Relaxed structures: Ta2Nb3CN4

In Ta2Nb3CN4, one N atom in 16 (next to 3 Nb and 3 Ta) was replaced by B, O or Se. All runs used one cell of 40 atoms, in which the atoms and the lattice relaxed.

B substituting for N (next to 3 Nb and 3 Ta) in Ta2Nb3CN4 (P-6m2), 1 in 16, relaxed in r2SCAN:
{"group": "P3m1", "cell": {"a": 5.959, "c": 14.357}, "sites": [["B", "1b", "1/3", "2/3", 0.798], ["C", "1b", "1/3", "2/3", 0.0018], ["C", "3d", 0.3317, 0.1659, 0.0013], ["N", "1b", "1/3", "2/3", 0.2019], ["N", "1b", "1/3", "2/3", 0.4], ["N", "1b", "1/3", "2/3", 0.598], ["N", "3d", 0.3295, 0.1647, 0.5979], ["N", "3d", 0.3335, 0.1667, 0.2019], ["N", "3d", 0.3336, 0.1668, 0.4001], ["N", "3d", 0.3352, 0.1676, 0.7986], ["Nb", "1a", 0, 0, 0.3002], ["Nb", "1a", 0, 0, 0.4999], ["Nb", "1a", 0, 0, 0.6998], ["Nb", "3d", 0.0002, 0.5001, 0.4998], ["Nb", "3d", 0.5001, 0.0001, 0.3003], ["Nb", "3d", 0.5007, 0.0015, 0.6999], ["Ta", "1a", 0, 0, 0.0994], ["Ta", "1a", 0, 0, 0.9011], ["Ta", "3d", 0.001, 0.5005, 0.0991], ["Ta", "3d", 0.5008, 0.0016, 0.9011]]}

B substituting for N (next to 3 Nb and 3 Ta) in Ta2Nb3CN4 (P-6m2), 1 in 16, relaxed in PBEsol:
{"group": "P3m1", "cell": {"a": 5.922, "c": 14.28}, "sites": [["B", "1b", "1/3", "2/3", 0.7977], ["C", "1b", "1/3", "2/3", 0.0015], ["C", "3d", 0.3317, 0.1659, 0.0014], ["N", "1b", "1/3", "2/3", 0.2024], ["N", "1b", "1/3", "2/3", 0.4001], ["N", "1b", "1/3", "2/3", 0.5981], ["N", "3d", 0.3297, 0.1648, 0.5977], ["N", "3d", 0.3335, 0.1667, 0.2024], ["N", "3d", 0.3338, 0.1669, 0.4002], ["N", "3d", 0.3349, 0.1674, 0.7981], ["Nb", "1a", 0, 0, 0.3005], ["Nb", "1a", 0, 0, 0.4998], ["Nb", "1a", 0, 0, 0.6996], ["Nb", "3d", 0.0002, 0.5001, 0.4998], ["Nb", "3d", 0.5001, 0.0001, 0.3005], ["Nb", "3d", 0.501, 0.0021, 0.6994], ["Ta", "1a", 0, 0, 0.0999], ["Ta", "1a", 0, 0, 0.9007], ["Ta", "3d", 0.0008, 0.5004, 0.0996], ["Ta", "3d", 0.5011, 0.0021, 0.901]]}

B substituting for N (next to 3 Nb and 3 Ta) in Ta2Nb3CN4 (P-6m2), 1 in 16, relaxed in HSE06:
{"group": "P3m1", "cell": {"a": 5.931, "c": 14.286}, "sites": [["B", "1b", "1/3", "2/3", 0.7975], ["C", "1b", "1/3", "2/3", 0.0016], ["C", "3d", 0.3322, 0.1661, 0.0012], ["N", "1b", "1/3", "2/3", 0.2024], ["N", "1b", "1/3", "2/3", 0.4], ["N", "1b", "1/3", "2/3", 0.598], ["N", "3d", 0.3293, 0.1647, 0.5978], ["N", "3d", 0.3334, 0.1667, 0.4002], ["N", "3d", 0.3335, 0.1667, 0.2023], ["N", "3d", 0.3353, 0.1676, 0.7983], ["Nb", "1a", 0, 0, 0.3005], ["Nb", "1a", 0, 0, 0.4999], ["Nb", "1a", 0, 0, 0.6995], ["Nb", "3d", 0.0002, 0.5001, 0.4999], ["Nb", "3d", 0.5, 0.0001, 0.3005], ["Nb", "3d", 0.5008, 0.0016, 0.6997], ["Ta", "1a", 0, 0, 0.0996], ["Ta", "1a", 0, 0, 0.9007], ["Ta", "3d", 0.0009, 0.5004, 0.0993], ["Ta", "3d", 0.5007, 0.0014, 0.901]]}

O substituting for N (next to 3 Nb and 3 Ta) in Ta2Nb3CN4 (P-6m2), 1 in 16, relaxed in r2SCAN:
{"group": "P3m1", "cell": {"a": 5.931, "c": 14.39}, "sites": [["C", "1b", "1/3", "2/3", 0.9997], ["C", "3d", 0.3343, 0.1671, 0.0002], ["N", "1b", "1/3", "2/3", 0.2016], ["N", "1b", "1/3", "2/3", 0.4004], ["N", "1b", "1/3", "2/3", 0.6], ["N", "3d", 0.3331, 0.1666, 0.2016], ["N", "3d", 0.3332, 0.1666, 0.4005], ["N", "3d", 0.3341, 0.1671, 0.7979], ["N", "3d", 0.3345, 0.1672, 0.5998], ["Nb", "1a", 0, 0, 0.3], ["Nb", "1a", 0, 0, 0.4995], ["Nb", "1a", 0, 0, 0.6998], ["Nb", "3d", 0, 0.5, 0.3], ["Nb", "3d", 0.0002, 0.5001, 0.4996], ["Nb", "3d", 0.5017, 0.0033, 0.6987], ["O", "1b", "1/3", "2/3", 0.7983], ["Ta", "1a", 0, 0, 0.0991], ["Ta", "1a", 0, 0, 0.9012], ["Ta", "3d", 0.0002, 0.5001, 0.0992], ["Ta", "3d", 0.5017, 0.0035, 0.9028]]}

O substituting for N (next to 3 Nb and 3 Ta) in Ta2Nb3CN4 (P-6m2), 1 in 16, relaxed in PBEsol:
{"group": "P3m1", "cell": {"a": 5.897, "c": 14.306}, "sites": [["C", "1b", "1/3", "2/3", 0.9997], ["C", "3d", 0.3343, 0.1671, 0.0002], ["N", "1b", "1/3", "2/3", 0.202], ["N", "1b", "1/3", "2/3", 0.4004], ["N", "1b", "1/3", "2/3", 0.5999], ["N", "3d", 0.3331, 0.1665, 0.2019], ["N", "3d", 0.3332, 0.1666, 0.4005], ["N", "3d", 0.3342, 0.1671, 0.7977], ["N", "3d", 0.3345, 0.1672, 0.5996], ["Nb", "1a", 0, 0, 0.3002], ["Nb", "1a", 0, 0, 0.4996], ["Nb", "1a", 0, 0, 0.6995], ["Nb", "3d", 0, 0.5, 0.3002], ["Nb", "3d", 0.0002, 0.5001, 0.4996], ["Nb", "3d", 0.5016, 0.0031, 0.6986], ["O", "1b", "1/3", "2/3", 0.7979], ["Ta", "1a", 0, 0, 0.0995], ["Ta", "1a", 0, 0, 0.9007], ["Ta", "3d", 0.0002, 0.5001, 0.0996], ["Ta", "3d", 0.5016, 0.0032, 0.9023]]}

O substituting for N (next to 3 Nb and 3 Ta) in Ta2Nb3CN4 (P-6m2), 1 in 16, relaxed in HSE06:
{"group": "P3m1", "cell": {"a": 5.903, "c": 14.317}, "sites": [["C", "1b", "1/3", "2/3", 0.9999], ["C", "3d", 0.3343, 0.1671, 0.0003], ["N", "1b", "1/3", "2/3", 0.202], ["N", "1b", "1/3", "2/3", 0.4005], ["N", "1b", "1/3", "2/3", 0.5999], ["N", "3d", 0.3332, 0.1666, 0.202], ["N", "3d", 0.3332, 0.1666, 0.4005], ["N", "3d", 0.3341, 0.167, 0.7973], ["N", "3d", 0.3345, 0.1672, 0.5997], ["Nb", "1a", 0, 0, 0.3003], ["Nb", "1a", 0, 0, 0.4996], ["Nb", "1a", 0, 0, 0.6995], ["Nb", "3d", 0, 0.5, 0.3003], ["Nb", "3d", 0.0002, 0.5001, 0.4996], ["Nb", "3d", 0.5016, 0.0033, 0.6985], ["O", "1b", "1/3", "2/3", 0.7976], ["Ta", "1a", 0, 0, 0.0993], ["Ta", "1a", 0, 0, 0.901], ["Ta", "3d", 0.0003, 0.5001, 0.0994], ["Ta", "3d", 0.5017, 0.0034, 0.9026]]}

Se substituting for N (next to 3 Nb and 3 Ta) in Ta2Nb3CN4 (P-6m2), 1 in 16, relaxed in r2SCAN:
{"group": "P3m1", "cell": {"a": 5.988, "c": 14.549}, "sites": [["C", "1b", "1/3", "2/3", 0.0049], ["C", "3d", 0.3296, 0.1648, 0.0048], ["N", "1b", "1/3", "2/3", 0.2032], ["N", "1b", "1/3", "2/3", 0.3988], ["N", "1b", "1/3", "2/3", 0.5939], ["N", "3d", 0.3304, 0.1652, 0.5952], ["N", "3d", 0.3326, 0.1663, 0.399], ["N", "3d", 0.3329, 0.1664, 0.2031], ["N", "3d", 0.3358, 0.1679, 0.7969], ["Nb", "1a", 0, 0, 0.3001], ["Nb", "1a", 0, 0, 0.4975], ["Nb", "1a", 0, 0, 0.6992], ["Nb", "3d", 0.0014, 0.5007, 0.4968], ["Nb", "3d", 0.5001, 0.0002, 0.3001], ["Nb", "3d", 0.5092, 0.0184, 0.6925], ["Se", "1b", "1/3", "2/3", 0.7991], ["Ta", "1a", 0, 0, 0.1015], ["Ta", "1a", 0, 0, 0.9022], ["Ta", "3d", 0.0015, 0.5008, 0.1024], ["Ta", "3d", 0.5083, 0.0166, 0.9091]]}

Se substituting for N (next to 3 Nb and 3 Ta) in Ta2Nb3CN4 (P-6m2), 1 in 16, relaxed in PBEsol:
{"group": "P3m1", "cell": {"a": 5.952, "c": 14.467}, "sites": [["C", "1b", "1/3", "2/3", 0.0045], ["C", "3d", 0.3292, 0.1646, 0.0049], ["N", "1b", "1/3", "2/3", 0.2036], ["N", "1b", "1/3", "2/3", 0.3989], ["N", "1b", "1/3", "2/3", 0.5941], ["N", "3d", 0.3299, 0.1649, 0.5948], ["N", "3d", 0.3326, 0.1663, 0.399], ["N", "3d", 0.333, 0.1665, 0.2036], ["N", "3d", 0.3358, 0.1679, 0.7967], ["Nb", "1a", 0, 0, 0.3003], ["Nb", "1a", 0, 0, 0.4974], ["Nb", "1a", 0, 0, 0.6989], ["Nb", "3d", 0.0012, 0.5006, 0.4968], ["Nb", "3d", 0.5001, 0.0002, 0.3004], ["Nb", "3d", 0.5092, 0.0184, 0.6922], ["Se", "1b", "1/3", "2/3", 0.7988], ["Ta", "1a", 0, 0, 0.102], ["Ta", "1a", 0, 0, 0.9018], ["Ta", "3d", 0.0013, 0.5007, 0.1028], ["Ta", "3d", 0.5083, 0.0166, 0.9087]]}

Se substituting for N (next to 3 Nb and 3 Ta) in Ta2Nb3CN4 (P-6m2), 1 in 16, relaxed in HSE06:
{"group": "P3m1", "cell": {"a": 5.959, "c": 14.477}, "sites": [["C", "1b", "1/3", "2/3", 0.0049], ["C", "3d", 0.3293, 0.1647, 0.0049], ["N", "1b", "1/3", "2/3", 0.2037], ["N", "1b", "1/3", "2/3", 0.3989], ["N", "1b", "1/3", "2/3", 0.5939], ["N", "3d", 0.3305, 0.1652, 0.5951], ["N", "3d", 0.3326, 0.1663, 0.3991], ["N", "3d", 0.3329, 0.1664, 0.2036], ["N", "3d", 0.336, 0.168, 0.7961], ["Nb", "1a", 0, 0, 0.3004], ["Nb", "1a", 0, 0, 0.4976], ["Nb", "1a", 0, 0, 0.6989], ["Nb", "3d", 0.0013, 0.5007, 0.4968], ["Nb", "3d", 0.5001, 0.0002, 0.3004], ["Nb", "3d", 0.5091, 0.0183, 0.6923], ["Se", "1b", "1/3", "2/3", 0.7986], ["Ta", "1a", 0, 0, 0.1018], ["Ta", "1a", 0, 0, 0.902], ["Ta", "3d", 0.0016, 0.5008, 0.1026], ["Ta", "3d", 0.5081, 0.0162, 0.9088]]}
